Relaxed structures: MoReS2Te2

In a sheet of MoReS2Te2, every Re atom was replaced by Ti, Sn, Ta or W. Each began in the structure of MoReS2Te2, and the atoms and the in-plane lattice relaxed within its symmetry.

A sheet of MoTiS2Te2, relaxed in PBEsol (GPAW):
6
Lattice="0 -5.9713 0 3.3106 0 0 0 0 16.5907" pbc="T T F"
S 0 -3.968 6.632
S 1.655 -0.968 6.675
Ti 1.655 -3.007 7.987
Mo 0 -5.947 8.072
Te 1.655 -1.013 9.935
Te 0 -4.006 10.034

A sheet of MoSnS2Te2, relaxed in PBEsol (GPAW):
6
Lattice="0 -6.699 0 3.3804 0 0 0 0 16.6518" pbc="T T F"
S 0 -4.732 6.673
S 1.69 -0.922 6.686
Sn 1.69 -3.227 7.976
Mo 0 -6.618 8.083
Te 1.69 -0.926 9.957
Te 0 -4.788 10.135

A sheet of MoTaS2Te2, relaxed in PBEsol (GPAW):
6
Lattice="0 -5.9079 0 3.4074 0 0 0 0 16.6446" pbc="T T F"
S 0 -3.957 6.652
S 1.704 -0.953 6.691
Ta 1.704 -2.972 8.046
Mo 0 -5.899 8.107
Te 0 -3.961 10.017
Te 1.704 -0.966 9.977

A sheet of MoWS2Te2, relaxed in PBEsol (GPAW):
6
Lattice="0 -5.7397 0 3.3129 0 0 0 0 16.6302" pbc="T T F"
S 0 -3.825 6.624
S 1.656 -0.958 6.627
W 1.656 -2.862 8.089
Mo 0 -0.008 8.111
Te 0 -3.83 9.994
Te 1.656 -0.954 10.003

A sheet of MoSnS2Te2, held on the lattice of MoReS2Te2, relaxed in PBEsol (GPAW):
6
Lattice="0 -5.726 0 3.2357 0 0 0 0 16.5773" pbc="T T F"
S 0 -4.232 5.86
S 1.618 -0.866 6.954
Sn 1.618 -3.252 7.45
Mo 0 -5.355 8.279
Te 1.618 -0.775 10.191
Te 0 -3.653 10.533
